Monoclinic Sr2ZnCd3Ga2Si2 from first principles

This crystal was derived from SrZn2GeSi (I4mm) by replacing 75% of the Zn by Cd in an ordered pattern, then replacing Ge by Ga.

r2SCAN: meta-GGA DFT (our DFT code), gave the structure
PBEsol: plane-wave DFT (our DFT code), relaxed for itself
PET-OMat-S: machine-learned potential, relaxed for itself
SG4: plane-wave DFT (VASP), relaxed for itself

Computing times, on virtual CPUs of a shared AMD EPYC server
Method | k-points | One run
r2SCAN (our DFT code) | 6×6×5 | 3.1 min on 1 CPU
PBEsol (our DFT code) | 6×6×5 | 2 min on 1 CPU
SG4 (VASP) | 6×6×5 | not given
r2SCAN+SOC (our DFT code) | 6×6×5 | 3.2 min on 4 CPUs
HSE06 (our DFT code) | 6×6×5 | 98 s on 8 CPUs
HISS (our DFT code) | 6×6×5 | 2 min on 8 CPUs
PET-OMat-S | n/a | under 1 s on 1 CPU
One run is the wall time to compute the 10-atom cell from scratch, at fixed geometry with those k-points, plus any analysis of its bands, orbitals and charges, which differs between methods.

SG4 is a GGA for solids, built on the semiclassical atom's expansion to fourth order. The density of states is a broadened average over interpolated bands, and can be 20% or more from the value at the Fermi level itself.

The crystal is monoclinic (C2). Its primitive cell in extended XYZ format, in Å:
10
Lattice="-2.2221 -2.2187 -5.5789 2.2221 2.2187 -5.5789 4.4413 -4.4345 0" pbc="T T T"
Si 2.227 -2.292 -9.941
Si 4.435 -4.36 -4.362
Cd -0.001 -2.218 -8.362
Cd 2.22 -4.435 -2.794
Cd 2.221 0.001 -8.351
Zn 4.442 -2.217 -2.813
Ga 4.353 -4.425 -6.803
Ga 2.309 -2.227 -1.224
Sr 0.004 -0.011 -11.134
Sr 2.217 -2.206 -5.555

Property | Method and value
Formation energy (eV/atom) | r2SCAN gives −0.357, PBEsol gives −0.338, PET-OMat-S gives −0.297, SG4 gives −0.332
Volume per atom (Å³) | r2SCAN gives 21.99, PBEsol gives 21.30, PET-OMat-S gives 22.63, SG4 gives 21.36
Bulk modulus (GPa) | PET-OMat-S gives 49
Density of states at E_F (states/eV per atom) | r2SCAN gives 0.23, PBEsol gives 0.24, SG4 gives 0.24
Highest phonon at Γ (cm⁻¹) | r2SCAN gives 321, PBEsol gives 327, PET-OMat-S gives 299

It has no band gap in r2SCAN. It has none in HSE06 or HISS either.

At 0 K, r2SCAN finds no imaginary vibration at the zone centre.